Relaxed structures: Mg2Cd4SeTe5

In Mg2Cd4SeTe5, one Te atom in 15 (site 1 of 5) was replaced by As or I. All runs used one cell of 36 atoms, in which the atoms and the lattice relaxed.

As substituting for Te (site 1 of 5) in Mg2Cd4SeTe5 (P3m1), 1 in 15, spin-polarized, relaxed in r2SCAN:
{"group": "P31m", "cell": {"a": 7.854, "c": 22.319}, "sites": [["As", "1a", 0, 0, 0.864], ["Cd", "1a", 0, 0, 0.5056], ["Cd", "1a", 0, 0, 0.9784], ["Cd", "2b", "1/3", "2/3", 0.5058], ["Cd", "2b", "1/3", "2/3", 0.9926], ["Cd", "3c", 0, 0.3323, 0.68], ["Cd", "3c", 0, 0.6663, 0.3321], ["Mg", "3c", 0, 0.3319, 0.1629], ["Mg", "3c", 0, 0.6867, 0.8288], ["Se", "3c", 0, 0.6662, 0.7124], ["Te", "1a", 0, 0, 0.3788], ["Te", "2b", "1/3", "2/3", 0.379], ["Te", "2b", "1/3", "2/3", 0.8669], ["Te", "3c", 0, 0.3263, 0.0381], ["Te", "3c", 0, 0.3333, 0.5517], ["Te", "3c", 0, 0.6656, 0.2057]]}

As substituting for Te (site 1 of 5) in Mg2Cd4SeTe5 (P3m1), 1 in 15, spin-polarized, relaxed in PBEsol:
{"group": "P31m", "cell": {"a": 7.789, "c": 22.135}, "sites": [["As", "1a", 0, 0, 0.864], ["Cd", "1a", 0, 0, 0.5055], ["Cd", "1a", 0, 0, 0.9786], ["Cd", "2b", "1/3", "2/3", 0.5059], ["Cd", "2b", "1/3", "2/3", 0.9929], ["Cd", "3c", 0, 0.3319, 0.6795], ["Cd", "3c", 0, 0.6663, 0.3327], ["Mg", "3c", 0, 0.3319, 0.1628], ["Mg", "3c", 0, 0.6863, 0.8287], ["Se", "3c", 0, 0.6658, 0.7114], ["Te", "1a", 0, 0, 0.379], ["Te", "2b", "1/3", "2/3", 0.3794], ["Te", "2b", "1/3", "2/3", 0.8672], ["Te", "3c", 0, 0.3258, 0.0375], ["Te", "3c", 0, 0.3332, 0.5514], ["Te", "3c", 0, 0.6656, 0.2067]]}

I substituting for Te (site 1 of 5) in Mg2Cd4SeTe5 (P3m1), 1 in 15, spin-polarized, relaxed in r2SCAN:
{"group": "P31m", "cell": {"a": 7.981, "c": 22.347}, "sites": [["Cd", "1a", 0, 0, 0.0146], ["Cd", "1a", 0, 0, 0.5054], ["Cd", "2b", "1/3", "2/3", 0.5046], ["Cd", "2b", "1/3", "2/3", 0.9953], ["Cd", "3c", 0, 0.3365, 0.676], ["Cd", "3c", 0, 0.6673, 0.3342], ["I", "1a", 0, 0, 0.868], ["Mg", "3c", 0, 0.3357, 0.1674], ["Mg", "3c", 0, 0.6488, 0.8193], ["Se", "3c", 0, 0.6698, 0.7077], ["Te", "1a", 0, 0, 0.3774], ["Te", "2b", "1/3", "2/3", 0.3767], ["Te", "2b", "1/3", "2/3", 0.8676], ["Te", "3c", 0, 0.3338, 0.5479], ["Te", "3c", 0, 0.3402, 0.0405], ["Te", "3c", 0, 0.6684, 0.2057]]}

I substituting for Te (site 1 of 5) in Mg2Cd4SeTe5 (P3m1), 1 in 15, spin-polarized, relaxed in PBEsol:
{"group": "P31m", "cell": {"a": 7.914, "c": 22.144}, "sites": [["Cd", "1a", 0, 0, 0.013], ["Cd", "1a", 0, 0, 0.5054], ["Cd", "2b", "1/3", "2/3", 0.5046], ["Cd", "2b", "1/3", "2/3", 0.9956], ["Cd", "3c", 0, 0.3367, 0.6753], ["Cd", "3c", 0, 0.6673, 0.3351], ["I", "1a", 0, 0, 0.869], ["Mg", "3c", 0, 0.3354, 0.1676], ["Mg", "3c", 0, 0.6498, 0.8191], ["Se", "3c", 0, 0.67, 0.7063], ["Te", "1a", 0, 0, 0.3779], ["Te", "2b", "1/3", "2/3", 0.3771], ["Te", "2b", "1/3", "2/3", 0.8682], ["Te", "3c", 0, 0.3339, 0.5476], ["Te", "3c", 0, 0.3399, 0.04], ["Te", "3c", 0, 0.6682, 0.2069]]}
